Relaxed structures: RuSbAs

Biaxial strain was applied to RuSbAs in the (010) plane. Positive strain is tensile. Indices refer to the conventional cell of the ordered crystal (Pmn21). The atoms and the rest of the lattice relaxed, so that the only stress is the imposed one.

RuSbAs (Pmn21), -2% biaxial strain in the (010) plane, relaxed in PBE (VASP):
{"group": "Pmn2_1", "cell": {"a": 3.061, "b": 6.557, "c": 5.636}, "sites": [["As", "2a", 0, 0.3939, 0.1789], ["Ru", "2a", 0, 0.733, 0.99], ["Sb", "2a", 0, 0.1132, 0.8311]]}

RuSbAs (Pmn21), -1% biaxial strain in the (010) plane, relaxed in PBE (VASP):
{"group": "Pmn2_1", "cell": {"a": 3.092, "b": 6.527, "c": 5.693}, "sites": [["As", "2a", 0, 0.3928, 0.1805], ["Ru", "2a", 0, 0.7331, 0.99], ["Sb", "2a", 0, 0.1139, 0.8295]]}

RuSbAs (Pmn21), +1% biaxial strain in the (010) plane, relaxed in PBE (VASP):
{"group": "Pmn2_1", "cell": {"a": 3.155, "b": 6.473, "c": 5.808}, "sites": [["As", "2a", 0, 0.3909, 0.1836], ["Ru", "2a", 0, 0.7333, 0.9899], ["Sb", "2a", 0, 0.1152, 0.8265]]}

RuSbAs (Pmn21), +2% biaxial strain in the (010) plane, relaxed in PBE (VASP):
{"group": "Pmn2_1", "cell": {"a": 3.186, "b": 6.445, "c": 5.866}, "sites": [["As", "2a", 0, 0.3899, 0.1852], ["Ru", "2a", 0, 0.7331, 0.9898], ["Sb", "2a", 0, 0.1159, 0.825]]}

RuSbAs (Pmn21), +2% biaxial strain in the (010) plane, other dimensions held, relaxed in PBE (VASP):
{"group": "Pmn2_1", "cell": {"a": 3.186, "b": 6.499, "c": 5.866}, "sites": [["As", "2a", 0, 0.3905, 0.1849], ["Ru", "2a", 0, 0.7331, 0.9898], ["Sb", "2a", 0, 0.1155, 0.8254]]}
